Y4SnSbS2 (P2/m)

Y4SnSbS2 was derived from Y4SnSbSe2 (P2/m) by replacing Se by S.

We optimised the atoms and lattice with plane-wave r2SCAN in our DFT code, keeping the symmetry. We then ran rVV10 (VASP) on the result. For comparison we relaxed it with PBEsol (our DFT code) and the machine-learned potential PET-OMat-S.

Computing times, on virtual CPUs of a shared AMD EPYC server
Method | k-points | One run
r2SCAN (our DFT code) | 6×9×6 | 96 s on 1 CPU
PBEsol (our DFT code) | 6×9×6 | 56 s on 1 CPU
rVV10 (VASP) | 6×9×6 | not given
HSE06 (our DFT code) | 5×7×5 | 52 s on 4 CPUs
PET-OMat-S | n/a | under 1 s on 1 CPU
One run is the wall time to compute the 8-atom cell from scratch, at fixed geometry with those k-points, plus any analysis of its bands, orbitals and charges, which differs between methods.

The formation energy's elemental references include the S8 molecule. The density of states is a broadened average over interpolated bands, and can be 20% or more from the value at the Fermi level itself.

Property | r2SCAN | PBEsol | PET-OMat-S | rVV10
Formation energy (eV/atom) | −1.678 | −1.520 | −1.442 | n/a
Volume per atom (Å³) | 25.60 | 24.41 | 25.48 | n/a
Bulk modulus (GPa) | 71 | 75 | 67 | n/a
Density of states within 0.4 eV of E_F (states/eV per atom) | 0.30 | 0.41 | n/a | 0.35
Shear modulus (GPa) | 43 | 39 | 36 | n/a
Debye temperature from elasticity (K) | 319 | 301 | 290 | n/a

It has no band gap in r2SCAN, and the states at the Fermi level are mainly Y d. It has none in HSE06 either. VdW-DF2 in the program VASP disagrees on the volume per atom, giving 27.46 Å³.

At 0 K, PBEsol finds no imaginary vibration at the zone centre.

The crystal is monoclinic (P2/m). Its primitive cell in extended XYZ format, in Å:
8
Lattice="7.2071 0 -0.0015 0 4.1679 0 -2.4092 0 6.8194" pbc="T T T"
S 3.604 2.084 -0.001
S 2.399 0 3.409
Y 0.093 0 5.171
Y 4.705 0 1.647
Y 1.305 2.084 1.726
Y 3.493 2.084 5.092
Sn 0 0 0
Sb -1.205 2.084 3.41